Relaxed structures: GaN

The amount of C in strained GaN was varied, by putting it in place of one N atom in cells of 32, 16 and 8 atoms. In each cell the atoms and the lattice normal to the strained plane relaxed.

GaN (Cmc21), under +1.2% of biaxial strain in the (11-20) plane, relaxed in LDA (VASP):
{"group": "Cmc2_1", "cell": {"a": 3.132, "b": 5.531, "c": 5.206}, "sites": [["Ga", "4a", 0, 0.3339, 0.5], ["N", "4a", 0, 0.3352, 0.125]]}

C substituting for N in GaN (Cmc21), under +1.2% of biaxial strain in the (11-20) plane, 6.25% C, relaxed in LDA (VASP):
32
Lattice="-5.206 5.5313 0 -5.206 -5.5313 0 5.206 0 6.2614" pbc="T T T"
Ga -5.224 -1.864 0.011
Ga -2.606 1.839 0.007
Ga -5.198 3.685 0.001
Ga -7.794 -0.91 1.565
C -4.547 -0.904 1.565
Ga -2.609 -0.913 1.565
N -7.182 0.935 1.565
Ga -5.218 0.911 1.565
N -1.92 0.924 1.565
Ga 0.015 0.924 1.565
N -4.542 4.624 1.565
Ga -2.608 -3.672 3.136
Ga -5.224 -1.864 3.12
N -1.924 -1.854 3.137
Ga 0.008 -1.846 3.13
Ga -2.606 1.839 3.124
N -4.555 1.868 3.133
N -1.972 3.671 3.143
N 0.65 1.839 3.151
N -1.954 -4.621 4.695
N -4.554 -0.913 4.691
Ga -2.606 -0.919 4.685
N 0.652 -0.913 4.701
Ga 2.6 -0.919 4.707
Ga -5.212 0.911 4.68
N -1.954 0.91 4.697
Ga -0.006 0.911 4.712
N 0.65 -3.692 6.241
N -1.972 -1.861 6.249
N 3.282 -1.854 6.255
Ga -2.608 1.86 6.257
N 0.651 1.868 6.259

C substituting for N in GaN (Cmc21), under +1.2% of biaxial strain in the (11-20) plane, 12.5% C, relaxed in LDA (VASP):
16
Lattice="5.206 0 -3.1399 5.206 0 3.1399 0 -5.5313 3.1399" pbc="T T T"
N 5.864 -0.917 -1.57
N 5.855 -3.679 -0.009
N 3.259 -1.862 -0.002
Ga 5.196 -1.856 0.006
N 8.465 -1.862 0.002
N 3.284 -4.608 1.57
Ga 5.222 -4.61 1.57
N 8.429 -4.605 1.57
Ga 2.614 -0.922 1.57
C 5.872 -0.9 1.57
Ga 7.813 -0.912 1.57
Ga 2.598 -3.684 3.13
N 5.855 -3.679 3.149
Ga 7.804 -3.684 3.15
Ga 5.196 -1.856 3.134
Ga 5.177 -4.614 4.71

C substituting for N in GaN (Cmc21), under +1.2% of biaxial strain in the (11-20) plane, 25% C, relaxed in LDA (VASP):
8
Lattice="0 0 -3.1387 0 2.7657 -1.5694 10.4119 0 0" pbc="T T T"
Ga 2.573 1.848 -3.139
Ga 7.855 1.847 -3.139
N 0.654 1.854 -3.139
C 5.892 1.857 -3.139
Ga 0.022 0.92 -1.569
N 3.196 0.913 -1.569
Ga 5.123 0.91 -1.569
N 8.524 0.914 -1.569
